Crystal record: SnBeSe2 (R-3m)

SnBeSe2 was built from PbHgTe2 (R-3m; itself made from PbTe by substitution) by replacing Pb by Sn, then replacing Te by Se, then replacing Hg by Mg, then replacing Mg by Be.

Structure relaxed by PBEsol in the program VASP. Relaxed separately: the machine-learned potential PET-OMat-S.

Computing times, on virtual CPUs of a shared server
Method | k-points | One run
PBEsol (VASP) | 10×10×10 | not given
MS2 (GPAW) | 10×10×10 | 10 min on 2 CPUs
PET-OMat-S | n/a | under 1 s on 1 CPU
One run is the wall time to compute the 4-atom cell from scratch, at fixed geometry with those k-points, plus any analysis of its bands, orbitals and charges, which differs between methods.

A machine-learned potential finds that this structure, once disturbed, distorts and gains at least 268 meV per atom. The density of states is a broadened average over interpolated bands, and can be 20% or more from the value at the Fermi level itself. The Fermi velocity is from interpolated bands, which at times puts it 10 to 20% too low.

Property | PBEsol | PET-OMat-S
Formation energy (eV/atom) | −0.298 | −0.272
Volume per atom (Å³) | 19.94 | 20.73
Bulk modulus (GPa) | n/a | 62
Density of states at E_F (states/eV per atom) | 0.19 | n/a
Highest phonon at Γ (cm⁻¹) | 296 | 296
Mean Fermi velocity (10⁵ m/s) | 5.4 | n/a

It has no band gap in PBEsol, and the states at the Fermi level are mainly Se p and Sn p.

At 0 K, PBEsol finds it unstable, with imaginary vibration at the zone centre (down to 103i cm⁻¹).

Trigonal, R-3m (No. 166, hexagonal axes), with a = 3.729 Å, c = 19.873 Å
Se 6c (0, 0, 0.2695)
Be 3a (0, 0, 0)
Sn 3b (0, 0, 1/2)